Tetragonal MgCdGe2As4 from first principles

MgCdGe2As4 was derived from CdGeAs2 (I-42d) by making a 1 + 1 superlattice of Cd and Mg (001) planes (on the ordered crystal's own axes).

We optimised the atoms and lattice with plane-wave r2SCAN in VASP, keeping the symmetry. We then ran the hybrid HSEsol (VASP) on the result. For comparison we relaxed it with PBE (GPAW) and the machine-learned potential MACE-MPA-0.

Computing times, on virtual CPUs of a shared server
Method | k-points | One run
r2SCAN (VASP) | 5×5×5 | not given
r2SCAN (GPAW) | 5×5×5 | 5.9 min on 6 CPUs
PBE (GPAW) | 5×5×5 | 2.3 min on 2 CPUs
SCAN (VASP) | 5×5×5 | not given
HSEsol (VASP) | 3×3×3 | not given
MACE-MPA-0 | n/a | under 1 s on 1 CPU
One run is the wall time to compute the 8-atom cell from scratch, at fixed geometry with those k-points, plus any analysis of its bands, orbitals and charges, which differs between methods.

The crystal is tetragonal (I-4). Its primitive cell in extended XYZ format, in Å:
8
Lattice="5.9689 0 0 0 5.9689 0 2.9844 2.9844 5.6018" pbc="T T T"
Ge 0 0 0
Ge 5.969 2.984 2.801
As 1.332 4.498 1.422
As 7.482 7.621 4.18
As 4.637 1.471 1.422
As 4.456 4.317 4.18
Mg 2.984 5.969 2.801
Cd 2.984 2.984 0

Mg has 4 As at 2.61 Å; Cd has 4 As at 2.65 Å; Ge has 4 As at 2.44 Å.

At 0 K, MACE-MPA-0 finds no imaginary vibration in a supercell of 64 atoms.

Band gap (eV): r2SCAN gives 0.70, HSEsol gives 0.98, PBE gives 0.11
Formation energy (eV/atom): r2SCAN gives −0.261, PBE gives −0.187, MACE-MPA-0 gives −0.183
Volume per atom (Å³): r2SCAN gives 24.95, PBE gives 25.84, MACE-MPA-0 gives 25.99
Bulk modulus (GPa): MACE-MPA-0 gives 55
Harmonic-mean electron mass (m_e): r2SCAN gives 0.061
Harmonic-mean hole mass (m_e): r2SCAN gives 0.14

In r2SCAN the gap is direct; the valence edge is mainly As p; the conduction edge is mainly As s and Ge s.